Crystal record: In3GaAsN2Sb (Cm)

In3GaAsN2Sb was modelled from In3GaAs3Sb (Cm; itself made from InAs by substitution) by replacing 66.7% of the As by N in an ordered pattern.

r2SCAN: meta-GGA DFT (our DFT code), gave the structure
PBEsol: plane-wave DFT (VASP), relaxed for itself

Computing times, on virtual CPUs of a shared Intel Xeon server
Method | k-points | One run
r2SCAN (our DFT code) | 9×9×5 | 3.7 min on 4 CPUs
r2SCAN (VASP) | 9×9×5 | not given
PBEsol (VASP) | 9×9×5 | not given
HSE06 (our DFT code) | 9×9×5 | 5.1 min on 8 CPUs
One run is the wall time to compute the 8-atom cell from scratch, at fixed geometry with those k-points, plus any analysis of its bands, orbitals and charges, which differs between methods.

The density of states is a broadened average over interpolated bands, and can be 20% or more from the value at the Fermi level itself.

Formation energy (eV/atom): r2SCAN gives −0.041, PBEsol gives 0.039
Volume per atom (Å³): r2SCAN gives 21.17, PBEsol gives 20.95
Density of states within 0.4 eV of E_F (states/eV per atom): r2SCAN gives 0.14, PBEsol gives 0.17

It has no band gap in r2SCAN. It has none in HSE06 either.

{"space_group": "Cm (No. 8)", "abc_angstrom": [13.125, 3.845, 6.818], "angles": [90, 100.09, 90], "sites": [["Ga", "2a", 0.537, 0, 0.2298], ["As", "2a", 0.9967, 0, 0.0018], ["N", "2a", 0.5118, 0, 0.5059], ["N", "2a", 0.2487, 0, 0.7295], ["In", "2a", 0.0794, 0, 0.6547], ["In", "2a", 0.7946, 0, 0.882], ["In", "2a", 0.3438, 0, 0.4954], ["Sb", "2a", 0.738, 0, 0.2509]]}